Relaxed structures: HoB2

In HoB2, every Ho atom was replaced by Mg or Hf. Each began in the structure of HoB2, and the atoms and the lattice relaxed within its symmetry.

MgB2 (P6/mmm), relaxed in PBE+U (VASP):
{"group": "P6/mmm", "cell": {"a": 3.076, "c": 3.515}, "sites": [["B", "2d", "1/3", "2/3", 0.5], ["Mg", "1a", 0, 0, 0]]}

HfB2 (P6/mmm), relaxed in PBE+U (VASP):
{"group": "P6/mmm", "cell": {"a": 3.144, "c": 3.485}, "sites": [["B", "2d", "1/3", "2/3", 0.5], ["Hf", "1a", 0, 0, 0]]}

MgB2 (P6/mmm), held on the lattice of HoB2, relaxed in PBE (our DFT code):
{"group": "P6/mmm", "cell": {"a": 3.263, "c": 3.856}, "sites": [["B", "2d", "1/3", "2/3", 0.5], ["Mg", "1a", 0, 0, 0]]}

MgB2 (P6/mmm), held on the lattice of HoB2, relaxed in PBE+U (VASP):
{"group": "P6/mmm", "cell": {"a": 3.284, "c": 3.833}, "sites": [["B", "2d", "1/3", "2/3", 0.5], ["Mg", "1a", 0, 0, 0]]}

MgB2 (P6/mmm), held on the lattice of HoB2, relaxed in r2SCAN (VASP):
{"group": "P6/mmm", "cell": {"a": 3.274, "c": 3.83}, "sites": [["B", "2d", "1/3", "2/3", 0.5], ["Mg", "1a", 0, 0, 0]]}
